Relaxed structures from a DFT study of Hf on La's site in La2O3 (P-3m1)

They can include metastable forms and reference structures, such as a clean host or a free molecule. Learned potentials proposed many of the starting structures, and made any amorphous part.

A periodic cell (HfLa23O36, charge +1), relaxed in r2SCAN:
60
Lattice="7.8705 0 -6.1266 -3.9353 6.8161 -6.1266 3.9353 6.8161 6.1266" pbc="T T T"
O 5.915 5.683 -8.352
O 1.883 5.76 -8.313
La 3.855 4.613 -7.68
La 5.876 7.878 -7.564
La 1.922 8.015 -7.565
O 3.937 9.088 -7.259
O 2.003 3.464 -6.225
O 7.855 0.484 -6.07
O 6.329 3.18 -6.069
O 4.031 6.48 -6.076
O 7.836 6.572 -6.104
O -0.194 6.966 -6.105
O 6.144 10.47 -6.073
Hf 7.872 2.274 -4.863
La 3.933 9.087 -4.685
La 7.89 9.187 -4.651
La 4.049 2.217 -4.619
La 2.047 5.615 -4.65
La 5.998 5.62 -4.618
La -1.981 5.807 -4.616
La -0.1 9.036 -4.618
La 5.909 12.606 -4.617
O -0.027 4.589 -4.111
O 4.036 4.477 -3.977
O 1.973 7.934 -4.043
O 5.915 7.968 -4.043
O 3.916 11.361 -4.044
O 7.876 11.477 -3.975
O 6.254 1.375 -3.831
O 7.903 4.121 -3.829
O -2.351 8.137 -3.828
O 0 2.274 -2.426
O 3.934 2.256 -2.226
O 2.003 5.621 -2.212
O 6.015 5.714 -2.188
O 9.827 5.689 -2.225
O -0.026 8.976 -2.186
O 3.936 9.087 -2.175
O 7.907 9.146 -2.213
O 1.899 12.496 -2.211
La 1.92 1.165 -1.612
La -0.003 4.491 -1.61
La 4.04 4.577 -1.556
La 1.998 7.897 -1.558
La 5.936 8.006 -1.556
La 9.888 7.978 -1.612
La -0.023 11.256 -1.55
La 3.873 11.359 -1.562
La 7.947 4.556 -1.439
O 3.968 6.757 -0.1
O 1.904 10.231 -0.097
O 5.567 3.494 0.05
O 8.099 6.906 0.022
O 1.557 3.153 0.055
La 3.937 9.089 1.375
La 1.86 5.606 1.51
La 5.81 5.645 1.477
O 1.947 7.905 2.015
O 5.954 7.954 2.017
O 3.829 4.491 2.153

A periodic cell (HfLa23O36, charge -1), relaxed in r2SCAN:
60
Lattice="7.8705 0 -6.1266 -3.9353 6.8161 -6.1266 3.9353 6.8161 6.1266" pbc="T T T"
O 3.905 9.061 -8.397
O 1.952 5.743 -8.319
O 5.908 5.729 -8.349
La 3.94 4.566 -7.659
La 1.964 7.989 -7.671
La 5.92 8.01 -7.669
O 5.69 3.621 -6.273
O 2.056 10.201 -6.16
O 5.899 10.185 -6.228
O 1.971 3.453 -6.124
O -0.029 6.768 -6.103
O 7.852 6.803 -6.084
O 3.941 6.864 -6.119
La -1.988 5.617 -4.668
La 3.985 2.316 -4.573
La 1.94 5.666 -4.58
La 5.865 5.714 -4.649
La -0.013 9.084 -4.573
La 3.939 9.089 -4.626
La 7.902 9.07 -4.618
La 5.969 12.606 -4.628
Hf 8.404 2.586 -4.286
O -2.082 7.892 -4.056
O 5.94 1.225 -3.997
O 7.756 4.487 -4.016
O 5.909 7.971 -3.955
O 7.854 11.338 -3.966
O 4.015 11.372 -4.004
O -0.001 4.529 -3.924
O 3.93 4.588 -3.886
O 1.987 7.917 -3.938
O 0.011 2.273 -2.164
O 5.945 5.691 -2.156
O 9.808 5.8 -2.192
O 0.097 8.994 -2.187
O 3.953 9.096 -2.176
O 7.891 9.081 -2.19
O 2.006 12.469 -2.227
O 3.883 2.313 -2.059
O 1.965 5.613 -2.06
La -0.056 11.335 -1.611
La 1.912 1.066 -1.467
La -0.087 4.538 -1.461
La 7.955 4.517 -1.524
La 4.021 4.601 -1.482
La 2.02 7.917 -1.477
La 5.941 7.973 -1.514
La 3.96 11.368 -1.543
La 9.867 8.01 -1.429
O 0.034 13.331 -0.175
O 4.001 6.845 -0.045
O 7.907 6.88 0.02
O 1.997 10.193 0.025
O 1.69 3.261 0.275
La 5.994 5.714 1.485
La 3.957 9.088 1.524
La 1.966 5.658 1.561
O 4.028 4.583 2.031
O 1.997 7.963 2.167
O 5.94 7.971 2.189

A periodic cell (HfLa23O36, atomic moments summing to 0.5 μB), relaxed in r2SCAN:
60
Lattice="7.8705 0 -6.1266 -3.9353 6.8161 -6.1266 3.9353 6.8161 6.1266" pbc="T T T"
O 5.847 5.591 -8.286
O 1.864 5.767 -8.298
La 3.817 4.604 -7.658
La 5.926 7.829 -7.597
La 1.942 8.02 -7.552
O 3.984 9.077 -7.299
O 7.832 0.489 -6.087
O 6.292 3.183 -6.072
O 3.988 6.501 -6.066
O 7.853 6.579 -6.146
O -0.157 6.942 -6.13
O 6.111 10.54 -6.041
Hf 7.852 2.281 -4.878
La 3.961 9.106 -4.704
La 7.902 9.225 -4.661
La 4.038 2.224 -4.617
La 2.001 5.648 -4.618
La 5.976 5.622 -4.639
La -1.923 5.816 -4.566
La -0.113 8.986 -4.553
La 5.913 12.608 -4.598
O -0.016 4.499 -4.125
O 5.935 7.969 -4.07
O 4.034 4.477 -3.992
O 2.024 7.986 -4.048
O 3.915 11.369 -4.014
O 7.873 11.487 -3.964
O 7.888 4.135 -3.861
O 6.249 1.386 -3.832
O -2.404 8.166 -3.824
O -0.003 2.25 -2.43
O 9.819 5.702 -2.252
O 3.94 2.257 -2.22
O 2.058 5.58 -2.197
O 6.023 5.716 -2.213
O 3.936 9.073 -2.159
O 7.898 9.143 -2.228
O 1.9 12.512 -2.203
O -0.027 9.089 -2.114
La 1.93 1.174 -1.605
La 0.002 4.51 -1.644
La 4.065 4.563 -1.556
La 1.943 7.875 -1.595
La 5.937 8 -1.576
La 9.873 7.984 -1.625
La 7.958 4.542 -1.456
La -0.024 11.313 -1.531
La 3.856 11.358 -1.54
O 3.977 6.72 -0.064
O 1.909 10.245 -0.079
O 5.937 10.236 -0.099
O 1.551 3.152 0.049
O 5.648 3.504 0.021
O 8.088 6.909 0.013
La 3.933 9.052 1.358
La 1.88 5.599 1.487
La 5.808 5.63 1.487
O 1.929 7.901 2
O 5.962 7.943 2.029
O 3.834 4.487 2.152

A periodic cell (HfLa23O36, charge +1), relaxed in r2SCAN:
60
Lattice="7.8705 0 -6.1266 -3.9353 6.8161 -6.1266 3.9353 6.8161 6.1266" pbc="T T T"
O 3.86 9.127 -8.373
O 1.927 5.721 -8.26
O 5.892 5.691 -8.264
La 3.851 4.599 -7.634
La 1.937 7.989 -7.553
La 5.811 7.966 -7.612
O 1.96 3.436 -6.156
O 3.939 6.925 -6.177
O 5.83 10.177 -6.166
O 7.768 13.42 -6.212
O -0.093 6.881 -6.089
O 7.88 6.755 -6.038
O 6.436 3.113 -5.885
La 3.969 2.239 -4.629
La -2.035 5.697 -4.615
La 1.945 5.676 -4.621
La 6.003 5.7 -4.581
La -0.092 9.095 -4.63
La 3.926 9.081 -4.571
La 7.917 9.08 -4.557
La 5.901 12.519 -4.6
Hf 7.699 2.362 -4.325
O -2.36 8.137 -4.169
O 4.005 4.545 -4.096
O -0.039 4.564 -4
O 1.926 7.966 -3.983
O 6.084 1.207 -3.923
O 7.917 4.338 -3.938
O 5.931 7.961 -3.909
O 3.935 11.347 -3.939
O 7.833 11.356 -3.893
O 0.052 2.265 -2.24
O 3.95 2.251 -2.243
O 1.978 5.687 -2.238
O 5.978 5.703 -2.187
O 9.809 5.659 -2.216
O -0.097 8.984 -2.216
O 1.961 12.514 -2.178
O 3.91 9.071 -2.121
O 7.941 9.122 -2.045
La 1.972 1.149 -1.498
La 0.054 4.493 -1.497
La 3.95 4.547 -1.543
La 1.923 7.934 -1.541
La 9.944 7.908 -1.469
La 5.919 7.975 -1.484
La -0.02 11.339 -1.51
La 3.893 11.363 -1.501
La 7.905 4.558 -1.443
O 2.117 3.541 -0.138
O 5.876 3.385 -0.024
O 3.939 6.759 0.002
O 1.868 10.255 0.011
O 7.973 6.801 0.073
La 2 5.662 1.493
La 5.892 5.673 1.526
La 3.943 9.09 1.49
O 5.938 7.963 2.118
O 3.95 4.511 2.185
O 1.991 7.948 2.167

A periodic cell (HfLa23O36, atomic moments summing to 0.5 μB), relaxed in r2SCAN:
60
Lattice="7.8705 0 -6.1266 -3.9353 6.8161 -6.1266 3.9353 6.8161 6.1266" pbc="T T T"
O 5.893 5.696 -8.359
O 1.916 5.814 -8.374
O 3.914 9.053 -8.336
La 3.913 4.557 -7.664
La 5.885 7.936 -7.621
La 1.97 7.998 -7.572
O 5.692 3.62 -6.257
O 2.061 10.178 -6.198
O 5.899 10.227 -6.195
O 2.031 3.472 -6.143
O 7.79 6.708 -6.058
O -0.066 6.813 -6.083
O 3.902 6.856 -6.14
La -2.006 5.61 -4.668
La 5.972 12.589 -4.661
La 4.007 2.323 -4.615
La 1.935 5.636 -4.557
La 5.879 5.684 -4.633
La 3.913 9.095 -4.595
La 7.868 9.068 -4.635
La -0.103 9.01 -4.55
Hf 8.099 2.394 -4.287
O 6.275 1.389 -4.224
O -0.013 4.506 -3.962
O -2.194 7.888 -3.976
O 5.871 7.962 -3.96
O 7.828 11.337 -3.975
O 3.987 11.384 -4.012
O 7.723 4.363 -3.947
O 3.931 4.57 -3.878
O 1.949 7.911 -3.931
O 1.973 12.465 -2.258
O -0.035 2.23 -2.23
O 9.784 5.731 -2.238
O 0.03 8.958 -2.173
O 3.926 9.117 -2.157
O 7.884 9.07 -2.219
O 3.933 2.274 -2.13
O 5.954 5.696 -2.14
O 1.959 5.583 -2.034
La -0.054 11.32 -1.601
La 3.941 11.398 -1.568
La 1.888 1.084 -1.504
La -0.109 4.483 -1.477
La 7.928 4.498 -1.479
La 4.042 4.586 -1.493
La 1.998 7.902 -1.48
La 9.838 7.949 -1.504
La 5.917 7.981 -1.519
O 0.023 13.366 -0.193
O 4.017 6.843 -0.081
O 1.941 10.202 0.005
O 7.969 6.893 0.051
O 1.454 3.094 0.254
La 1.882 5.588 1.527
La 5.944 5.71 1.475
La 3.927 9.055 1.49
O 3.964 4.522 1.977
O 1.96 7.893 2.092
O 5.946 7.98 2.138

A periodic cell (HfLa23O36, atomic moments summing to 0.5 μB), relaxed in r2SCAN:
60
Lattice="7.8705 0 -6.1266 -3.9353 6.8161 -6.1266 3.9353 6.8161 6.1266" pbc="T T T"
O 5.906 5.745 -8.342
O 1.918 5.788 -8.293
O 3.926 9.106 -8.325
La 3.91 4.563 -7.605
La 5.872 7.933 -7.558
La 1.936 8 -7.558
O 2.01 3.474 -6.108
O 5.619 3.674 -6.137
O 7.777 6.787 -6.055
O 0.006 6.941 -6.06
O 3.952 6.89 -6.105
O 1.988 10.184 -6.108
O 5.83 10.241 -6.106
O 7.781 13.288 -6.137
La 3.939 2.359 -4.624
La -2.043 5.668 -4.623
La 5.888 5.672 -4.598
La -0.023 9.119 -4.598
La 5.918 12.516 -4.598
La 1.916 5.699 -4.541
La 3.928 9.102 -4.541
La 7.882 9.06 -4.543
Hf 7.863 2.287 -4.286
O 6.135 1.32 -4.079
O 7.889 4.269 -4.077
O -2.242 8.087 -4.07
O -0.05 4.561 -3.979
O 3.897 4.606 -3.889
O 1.966 7.973 -3.889
O 5.885 7.97 -3.891
O 7.843 11.324 -3.892
O 3.929 11.366 -3.891
O -0.012 2.292 -2.27
O 3.965 2.253 -2.221
O 5.997 5.682 -2.165
O 9.781 5.679 -2.215
O -0.071 9.021 -2.16
O 1.887 5.692 -2.107
O 7.904 9.041 -2.108
O 3.928 9.106 -2.064
O 1.993 12.576 -2.108
La 3.941 4.569 -1.477
La 1.933 7.953 -1.478
La 5.92 7.952 -1.478
La -0.004 11.36 -1.481
La 3.927 11.406 -1.48
La 1.94 1.233 -1.435
La -0.063 4.502 -1.43
La 7.901 4.559 -1.429
La 9.91 7.947 -1.43
O 2.31 3.52 -0.02
O 3.955 6.767 0.02
O 1.889 10.251 0.021
O 7.939 6.774 0.075
La 2.016 5.651 1.506
La 3.927 9.105 1.497
La 5.921 5.736 1.584
O 1.981 7.928 2.149
O 3.981 4.565 2.234
O 5.914 8.007 2.154

A periodic cell (HfLa23O36, charge -1), relaxed in r2SCAN:
60
Lattice="7.8705 0 -6.1266 -3.9353 6.8161 -6.1266 3.9353 6.8161 6.1266" pbc="T T T"
O 1.901 5.71 -8.363
O 6.034 5.758 -8.412
La 3.987 4.614 -7.729
La 5.785 7.941 -7.72
La 2.015 7.958 -7.719
O 3.902 9.194 -7.153
O 5.693 3.55 -6.339
O 4.031 6.516 -6.14
O 0.016 6.869 -6.122
O 7.92 6.494 -5.991
O 6.131 10.468 -6.024
O 7.886 0.323 -5.859
La 3.9 2.331 -4.679
La 5.921 5.571 -4.697
La 2 5.697 -4.681
La 3.988 9.134 -4.708
La 7.89 9.096 -4.681
La 0.062 9.185 -4.673
La -1.907 5.76 -4.638
La 5.963 12.535 -4.611
Hf 7.887 1.894 -4.468
O 5.966 1.364 -4.083
O 5.906 7.943 -4.103
O 2.03 8.013 -4.055
O -1.993 8.179 -4.081
O 0.017 4.535 -4.045
O 3.924 4.543 -3.958
O 3.92 11.402 -4.007
O 7.97 11.371 -4.04
O 7.929 3.905 -3.868
O 6.016 5.706 -2.299
O 1.946 5.751 -2.269
O 7.863 9.087 -2.287
O 0.001 2.276 -2.23
O 3.987 2.262 -2.223
O 3.962 9.107 -2.195
O 9.815 5.721 -2.129
O -0.004 9.042 -2.136
O 1.937 12.57 -2.068
La 2.022 7.961 -1.569
La 5.928 7.961 -1.602
La 2.014 1.249 -1.502
La 0.045 4.53 -1.527
La 3.95 4.595 -1.539
La 9.824 8.048 -1.533
La -0.001 11.304 -1.482
La 3.921 11.372 -1.536
La 7.87 4.627 -1.415
O 2.204 3.588 -0.161
O 3.99 6.822 -0.072
O 1.992 10.189 -0.083
O 7.863 6.889 -0.046
O 5.909 10.226 -0.045
O 5.63 3.705 0.09
La 5.845 5.719 1.541
La 3.928 9.082 1.46
La 1.894 5.561 1.552
O 1.974 7.903 2.115
O 5.901 8.003 2.173
O 3.906 4.577 2.289

A periodic cell (HfLa47O72, charge +1), relaxed in r2SCAN:
120
Lattice="-11.8058 -6.8161 0 0 -13.6322 0 -7.8705 0 12.2532" pbc="T T T"
O -11.801 -19.987 0.101
O -10.244 -17.272 0.101
O -11.811 -13.815 0.134
O -3.777 -13.55 0.134
O -1.568 -10.465 0.101
O -8.026 -6.722 0.133
Hf -11.807 -18.179 1.306
La -9.927 -14.841 1.534
La -5.888 -14.77 1.49
La -11.811 -11.377 1.489
La -7.873 -11.361 1.524
La -3.831 -11.402 1.534
La -1.889 -8.019 1.525
La -5.913 -7.942 1.489
La -9.857 -7.845 1.536
La -7.967 -4.581 1.526
La -3.936 -4.547 1.492
La -1.953 -1.036 1.525
O -7.908 -15.922 2.048
O -11.803 -9.051 2.049
O -3.904 -9.114 2.049
O -9.838 -12.544 2.145
O -5.866 -12.476 2.144
O -7.91 -9.068 2.146
O -5.944 -5.661 2.13
O -1.965 -5.728 2.13
O -3.896 -2.25 2.131
O -11.807 -16.324 2.294
O -1.608 -12.292 2.295
O -10.198 -5.474 2.295
O -13.734 -14.785 3.891
O -9.884 -14.788 3.91
O -5.905 -14.772 3.896
O -11.807 -11.361 3.896
O -3.899 -11.393 3.91
O -5.902 -7.953 3.896
O -13.782 -7.913 3.892
O -9.832 -7.906 3.911
O -7.904 -4.573 3.892
O -3.936 -4.546 3.918
O -7.872 -11.362 3.984
La -7.874 -15.917 4.598
La -13.775 -12.504 4.587
La -9.865 -12.515 4.594
La -5.877 -12.513 4.593
La -11.813 -9.083 4.6
La -7.872 -9.06 4.596
La -3.925 -9.087 4.598
La -5.908 -5.677 4.586
La -3.93 -2.272 4.587
La -13.781 -19.33 4.698
La -11.818 -15.894 4.697
La -9.823 -5.68 4.698
O -11.807 -18.179 4.983
O -7.866 -13.713 6.11
O -11.836 -13.631 6.072
O -13.783 -10.206 6.088
O -9.91 -10.192 6.11
O -5.838 -10.182 6.11
O -7.854 -6.794 6.073
O -3.913 -6.82 6.088
O -5.917 -3.43 6.088
O -3.926 -0.029 6.072
O -14.035 -16.856 6.2
O -11.837 -7.136 6.202
O -9.548 -3.279 6.201
La -13.769 -14.753 7.647
La -15.74 -11.363 7.633
La -7.871 -11.363 7.56
La -13.792 -7.957 7.648
La -7.86 -4.559 7.648
La -11.806 -4.548 7.582
La -15.751 -18.092 7.652
La -9.76 -14.807 7.652
La -11.807 -11.359 7.651
La -9.909 -8.006 7.651
La -5.901 -7.956 7.651
La -5.906 -1.14 7.651
O -9.848 -12.508 8.233
O -5.891 -12.502 8.234
O -7.875 -9.079 8.233
O -11.771 -15.925 8.251
O -13.767 -12.463 8.32
O -15.775 -9.102 8.319
O -9.872 -5.705 8.253
O -5.875 -5.705 8.319
O -13.777 -5.642 8.252
O -15.732 -15.829 8.397
O -11.878 -9.12 8.397
O -7.809 -2.321 8.397
O -7.871 -11.362 9.904
O -15.767 -18.113 10.137
O -9.771 -14.781 10.136
O -13.689 -14.734 10.133
O -15.742 -11.362 10.086
O -9.883 -8.009 10.138
O -13.85 -7.898 10.132
O -7.881 -4.637 10.133
O -11.807 -4.547 10.076
O -17.707 -14.817 10.156
O -11.768 -11.336 10.158
O -17.751 -7.934 10.157
La -17.751 -19.277 10.706
La -11.743 -15.935 10.744
La -9.785 -12.482 10.705
La -7.883 -9.146 10.704
La -9.893 -5.723 10.743
La -13.783 -5.613 10.744
La -15.645 -15.828 10.766
La -17.664 -12.536 10.766
La -13.765 -12.441 10.765
La -15.796 -9.11 10.766
La -11.924 -9.046 10.767
La -7.853 -2.396 10.766
O -13.73 -17.024 12.213
O -15.707 -13.611 12.216
O -17.706 -10.268 12.217
O -13.813 -10.208 12.217
O -11.843 -6.79 12.214
O -9.846 -3.457 12.214

A periodic cell (HfLa47O72, charge -1), relaxed in r2SCAN:
120
Lattice="-11.8058 -6.8161 0 0 -13.6322 0 -7.8705 0 12.2532" pbc="T T T"
O -3.815 -13.556 0.031
O -9.847 -10.224 0.018
O -0.059 -6.86 0.048
O -3.948 -6.802 0.012
O -7.963 -6.835 0.054
O -10.315 -17.309 0.31
La -5.845 -14.736 1.508
La -11.796 -11.364 1.51
La -7.835 -11.373 1.511
La -3.809 -11.313 1.489
La -9.845 -8.003 1.518
La -5.921 -7.938 1.513
La -2.022 -7.904 1.507
La -3.945 -4.502 1.5
La -1.872 -1.025 1.486
La -9.905 -14.864 1.582
La -8.007 -4.551 1.585
Hf -11.511 -17.99 1.894
O -7.811 -15.867 2.042
O -1.586 -12.256 1.978
O -9.819 -12.51 2.131
O -5.928 -5.654 2.119
O -3.864 -2.227 2.147
O -11.996 -16.025 2.159
O -5.836 -12.463 2.15
O -11.819 -9.097 2.204
O -7.866 -9.105 2.186
O -3.956 -9.073 2.187
O -10.066 -5.768 2.174
O -1.978 -5.633 2.172
O -3.877 -11.36 3.912
O -13.758 -7.862 3.916
O -3.933 -4.511 3.935
O -11.865 -18.182 3.987
O -5.911 -14.781 3.96
O -13.769 -14.738 3.975
O -9.85 -14.646 3.962
O -7.824 -11.353 3.96
O -11.793 -11.337 3.958
O -5.898 -7.957 3.952
O -9.832 -7.935 4.009
O -7.793 -4.621 3.968
La -7.963 -15.955 4.526
La -13.756 -19.272 4.64
La -11.754 -15.902 4.624
La -13.765 -12.471 4.612
La -5.864 -12.504 4.594
La -9.816 -12.443 4.615
La -11.814 -9.064 4.628
La -7.871 -9.066 4.625
La -3.914 -9.073 4.625
La -5.862 -5.695 4.617
La -9.845 -5.595 4.633
La -3.904 -2.251 4.589
O -13.766 -17.031 6.131
O -9.83 -17.019 6.076
O -15.728 -13.634 6.112
O -3.953 -13.601 6.136
O -13.786 -10.176 6.057
O -9.82 -10.209 6.114
O -11.866 -6.73 6.148
O -11.812 -13.605 6.154
O -7.864 -13.601 6.156
O -5.84 -10.218 6.175
O -7.818 -6.835 6.185
O -5.875 -3.477 6.174
La -13.74 -14.742 7.618
La -9.82 -14.745 7.619
La -15.766 -11.35 7.637
La -7.869 -11.37 7.643
La -11.798 -11.349 7.625
La -9.825 -7.932 7.623
La -7.822 -4.57 7.642
La -5.917 -1.139 7.605
La -15.788 -18.152 7.706
La -5.913 -7.985 7.697
La -13.795 -7.901 7.653
La -11.832 -4.538 7.652
O -11.826 -9.056 8.248
O -11.793 -15.901 8.277
O -13.783 -12.463 8.273
O -9.843 -12.476 8.287
O -5.91 -12.502 8.33
O -15.729 -9.084 8.275
O -7.881 -9.092 8.322
O -9.839 -5.651 8.264
O -7.872 -2.295 8.263
O -15.7 -15.874 8.358
O -5.875 -5.741 8.36
O -13.826 -5.627 8.356
O -9.84 -14.744 10.036
O -11.81 -11.349 10.038
O -17.695 -7.973 10.03
O -9.847 -7.909 10.031
O -13.71 -14.717 10.077
O -7.899 -11.373 10.065
O -15.757 -11.349 10.087
O -13.821 -7.892 10.092
O -7.843 -4.606 10.084
O -11.818 -4.543 10.089
O -15.824 -18.125 10.231
O -17.714 -14.856 10.227
La -11.759 -15.9 10.735
La -13.768 -12.437 10.736
La -15.756 -9.082 10.734
La -11.819 -9.06 10.719
La -9.84 -5.668 10.73
La -7.87 -2.284 10.719
La -17.803 -19.372 10.811
La -15.62 -15.829 10.771
La -17.692 -12.539 10.797
La -9.839 -12.479 10.765
La -7.969 -9.133 10.81
La -13.808 -5.633 10.797
O -10.045 -10.057 12.097
O -7.837 -0.25 12.108
O -13.705 -16.972 12.198
O -15.654 -13.595 12.198
O -13.773 -10.201 12.218
O -9.819 -3.395 12.199

A periodic cell (HfLa23O36, charge +1), relaxed in r2SCAN:
60
Lattice="7.8705 0 -6.1266 -3.9353 6.8161 -6.1266 3.9353 6.8161 6.1266" pbc="T T T"
O 3.841 9.025 -8.438
O 1.884 5.696 -8.312
O 5.873 5.652 -8.288
La 3.815 4.609 -7.68
La 5.783 7.939 -7.633
La 1.916 7.982 -7.563
O 1.97 3.449 -6.159
O 3.88 6.88 -6.226
O 5.777 10.131 -6.2
O -0.102 6.895 -6.074
O 7.783 0.492 -5.905
O 6.317 3.11 -5.886
La 3.932 2.248 -4.639
La 6.043 5.601 -4.614
La 1.968 5.672 -4.638
La -2.005 5.751 -4.601
La -0.085 9.052 -4.624
La 3.925 9.066 -4.582
La 7.903 9.062 -4.604
La 5.805 12.543 -4.617
Hf 7.668 2.139 -4.475
O 4.005 4.553 -4.076
O 7.967 4.221 -4.012
O -0.047 4.577 -4.026
O 5.934 7.915 -3.961
O 1.94 7.956 -3.966
O -2.223 8.095 -4.009
O 7.805 11.4 -4.028
O 5.982 1.18 -3.9
O 3.888 11.348 -3.924
O 0.009 2.306 -2.279
O 3.93 2.266 -2.251
O 1.981 5.66 -2.246
O 6.021 5.662 -2.233
O -0.062 8.988 -2.168
O 9.866 5.667 -2.11
O 3.939 9.054 -2.132
O 7.907 9.14 -2.129
O 1.881 12.52 -2.083
La 1.956 1.216 -1.484
La 7.903 4.446 -1.517
La 0.05 4.516 -1.497
La 3.964 4.534 -1.541
La 1.958 7.903 -1.519
La 5.93 7.929 -1.516
La 9.908 7.978 -1.478
La -0.016 11.227 -1.514
La 3.865 11.343 -1.494
O 2.133 3.473 -0.171
O 5.926 3.374 -0.069
O 3.971 6.707 -0.016
O 1.891 10.189 -0.045
O 0.054 6.666 0.074
O 7.912 6.834 0.103
La 1.975 5.615 1.516
La 5.869 5.694 1.535
La 3.927 9.09 1.467
O 1.973 7.919 2.143
O 5.893 7.961 2.139
O 3.945 4.479 2.219

A periodic cell (HfLa47O72, charge +1), relaxed in r2SCAN:
120
Lattice="-11.8058 -6.8161 0 0 -13.6322 0 -7.8705 0 12.2532" pbc="T T T"
O -7.875 -13.62 0.002
O -5.93 -10.196 0.019
O -11.773 -13.726 0.066
O -3.895 -13.592 0.113
O -7.952 -6.749 0.062
O -11.883 -19.961 0.254
O -1.594 -10.516 0.262
La -9.843 -14.811 1.512
La -5.908 -14.756 1.514
La -11.804 -11.357 1.512
La -3.934 -11.384 1.534
La -7.896 -11.341 1.528
La -1.878 -8.025 1.509
La -5.908 -7.947 1.512
La -9.864 -7.84 1.508
La -3.936 -4.564 1.511
La -7.92 -4.516 1.503
La -1.996 -1.108 1.526
Hf -11.999 -18.282 1.684
O -11.737 -16.211 2.105
O -3.894 -9.095 2.11
O -11.804 -9.04 2.103
O -1.956 -5.733 2.137
O -10.074 -5.466 2.097
O -7.864 -15.894 2.188
O -9.847 -12.511 2.179
O -5.918 -12.472 2.183
O -7.915 -9.045 2.156
O -5.925 -5.668 2.158
O -3.938 -2.28 2.16
O -1.885 -12.441 2.253
O -11.892 -18.226 3.835
O -13.704 -14.808 3.896
O -9.874 -14.784 3.949
O -11.818 -11.33 3.94
O -5.888 -7.96 3.942
O -13.795 -7.95 3.941
O -9.851 -7.879 3.894
O -7.909 -4.561 3.93
O -3.926 -4.559 3.942
O -5.913 -14.756 3.957
O -3.944 -11.362 3.959
O -7.9 -11.336 3.986
La -11.791 -15.981 4.617
La -7.871 -15.908 4.618
La -13.769 -12.52 4.6
La -9.868 -12.509 4.613
La -5.921 -12.485 4.625
La -11.811 -9.06 4.604
La -3.912 -9.08 4.603
La -7.891 -9.049 4.604
La -5.916 -5.667 4.597
La -9.895 -5.637 4.608
La -3.955 -2.283 4.615
La -13.799 -19.328 4.696
O -13.714 -17.049 6.098
O -7.893 -13.664 6.137
O -15.673 -13.64 6.089
O -11.812 -13.613 6.143
O -13.792 -10.195 6.144
O -5.886 -10.204 6.124
O -9.891 -10.145 6.132
O -11.817 -6.79 6.092
O -7.881 -6.808 6.12
O -9.918 -3.484 6.074
O -5.925 -3.422 6.084
O -3.942 -0.013 6.134
La -15.75 -18.164 7.645
La -15.73 -11.345 7.64
La -7.864 -11.338 7.621
La -5.883 -7.959 7.621
La -7.873 -4.605 7.633
La -13.733 -14.737 7.655
La -9.834 -14.726 7.676
La -11.8 -11.327 7.666
La -9.839 -7.98 7.676
La -13.828 -7.949 7.65
La -11.796 -4.545 7.679
La -5.947 -1.117 7.666
O -15.698 -15.887 8.276
O -11.767 -15.893 8.334
O -13.754 -12.458 8.328
O -9.842 -12.472 8.29
O -5.903 -12.492 8.282
O -15.807 -9.075 8.328
O -7.858 -9.068 8.286
O -11.853 -9.049 8.34
O -13.77 -5.677 8.292
O -9.847 -5.725 8.344
O -5.882 -5.672 8.273
O -7.899 -2.329 8.301
O -17.686 -14.75 10.042
O -7.845 -11.332 10.007
O -15.733 -18.171 10.054
O -13.715 -14.723 10.109
O -15.736 -11.343 10.093
O -13.849 -7.932 10.108
O -7.875 -4.61 10.097
O -11.799 -4.541 10.116
O -9.784 -14.737 10.172
O -11.77 -11.306 10.177
O -9.84 -8.036 10.193
O -17.803 -7.911 10.173
La -15.716 -15.888 10.738
La -17.673 -12.519 10.744
La -7.889 -2.389 10.732
La -17.717 -19.222 10.783
La -11.783 -15.898 10.771
La -13.763 -12.46 10.768
La -9.768 -12.436 10.806
La -15.816 -9.08 10.773
La -7.785 -9.117 10.779
La -11.912 -9.026 10.75
La -9.862 -5.733 10.78
La -13.788 -5.643 10.756
O -17.563 -16.948 12.1
O -13.783 -17.033 12.242
O -17.726 -10.242 12.228
O -11.843 -6.82 12.221
O -9.822 -3.43 12.251
